Relaxed structures: Ga6PAs5

In Ga6PAs5, one Ga atom in 18 (site 4 of 6) was replaced by Be or Si. All runs used one cell of 36 atoms, in which the atoms and the lattice relaxed.

Ga6PAs5 (P3m1), relaxed in PBE (GPAW):
{"group": "P3m1", "cell": {"a": 4.05, "c": 19.84}, "sites": [["As", "1a", 0, 0, 0.3781], ["As", "1a", 0, 0, 0.8735], ["As", "1b", "1/3", "2/3", 0.2099], ["As", "1b", "1/3", "2/3", 0.7054], ["As", "1c", "2/3", "1/3", 0.0417], ["Ga", "1a", 0, 0, 0.5038], ["Ga", "1a", 0, 0, 0.9992], ["Ga", "1b", "1/3", "2/3", 0.3356], ["Ga", "1b", "1/3", "2/3", 0.831], ["Ga", "1c", "2/3", "1/3", 0.1674], ["Ga", "1c", "2/3", "1/3", 0.6628], ["P", "1c", "2/3", "1/3", 0.5416]]}

Be substituting for Ga (site 4 of 6) in Ga6PAs5 (P3m1), 1 in 18, relaxed in PBEsol (VASP):
{"group": "P31m", "cell": {"a": 6.85, "c": 19.355}, "sites": [["As", "1a", 0, 0, 0.3881], ["As", "1a", 0, 0, 0.8724], ["As", "2b", "1/3", "2/3", 0.3793], ["As", "2b", "1/3", "2/3", 0.8726], ["As", "3c", 0, 0.3335, 0.0422], ["As", "3c", 0, 0.6656, 0.7031], ["As", "3c", 0, 0.6675, 0.212], ["Be", "1a", 0, 0, 0.5066], ["Ga", "1a", 0, 0, 0.9988], ["Ga", "2b", "1/3", "2/3", 0.507], ["Ga", "2b", "1/3", "2/3", 0.9988], ["Ga", "3c", 0, 0.3319, 0.658], ["Ga", "3c", 0, 0.3337, 0.1688], ["Ga", "3c", 0, 0.6663, 0.8287], ["Ga", "3c", 0, 0.6734, 0.3391], ["P", "3c", 0, 0.3162, 0.5375]]}

Be substituting for Ga (site 4 of 6) in Ga6PAs5 (P3m1), 1 in 18, relaxed in PBE (GPAW):
{"group": "P31m", "cell": {"a": 6.978, "c": 19.724}, "sites": [["As", "1a", 0, 0, 0.1277], ["As", "1a", 0, 0, 0.6115], ["As", "2b", "1/3", "2/3", 0.1274], ["As", "2b", "1/3", "2/3", 0.6207], ["As", "3c", 0, 0.3324, 0.7879], ["As", "3c", 0, 0.3346, 0.297], ["As", "3c", 0, 0.6665, 0.9578], ["Be", "1a", 0, 0, 0.4934], ["Ga", "1a", 0, 0, 0.0012], ["Ga", "2b", "1/3", "2/3", 0.0012], ["Ga", "2b", "1/3", "2/3", 0.4933], ["Ga", "3c", 0, 0.3262, 0.6607], ["Ga", "3c", 0, 0.3338, 0.1713], ["Ga", "3c", 0, 0.6663, 0.8311], ["Ga", "3c", 0, 0.6684, 0.342], ["P", "3c", 0, 0.6855, 0.4626]]}

Si substituting for Ga (site 4 of 6) in Ga6PAs5 (P3m1), 1 in 18, spin-polarized, relaxed in PBEsol (VASP):
{"group": "P31m", "cell": {"a": 6.909, "c": 19.381}, "sites": [["As", "1a", 0, 0, 0.3821], ["As", "1a", 0, 0, 0.8724], ["As", "2b", "1/3", "2/3", 0.3783], ["As", "2b", "1/3", "2/3", 0.873], ["As", "3c", 0, 0.3336, 0.0419], ["As", "3c", 0, 0.6642, 0.7037], ["As", "3c", 0, 0.6682, 0.211], ["Ga", "1a", 0, 0, 0.9992], ["Ga", "2b", "1/3", "2/3", 0.504], ["Ga", "2b", "1/3", "2/3", 0.9994], ["Ga", "3c", 0, 0.3296, 0.6618], ["Ga", "3c", 0, 0.3341, 0.1683], ["Ga", "3c", 0, 0.6656, 0.3373], ["Ga", "3c", 0, 0.6659, 0.8303], ["P", "3c", 0, 0.3239, 0.5394], ["Si", "1a", 0, 0, 0.5058]]}

Si substituting for Ga (site 4 of 6) in Ga6PAs5 (P3m1), 1 in 18, spin-polarized, relaxed in PBE (GPAW):
{"group": "P31m", "cell": {"a": 7.043, "c": 19.745}, "sites": [["As", "1a", 0, 0, 0.1274], ["As", "1a", 0, 0, 0.6182], ["As", "2b", "1/3", "2/3", 0.1266], ["As", "2b", "1/3", "2/3", 0.6221], ["As", "3c", 0, 0.3317, 0.7896], ["As", "3c", 0, 0.3366, 0.2958], ["As", "3c", 0, 0.6665, 0.9581], ["Ga", "1a", 0, 0, 0.0004], ["Ga", "2b", "1/3", "2/3", 0.0002], ["Ga", "2b", "1/3", "2/3", 0.4966], ["Ga", "3c", 0, 0.3343, 0.1689], ["Ga", "3c", 0, 0.3348, 0.6635], ["Ga", "3c", 0, 0.6658, 0.8318], ["Ga", "3c", 0, 0.6718, 0.3376], ["P", "3c", 0, 0.6815, 0.4606], ["Si", "1a", 0, 0, 0.4957]]}
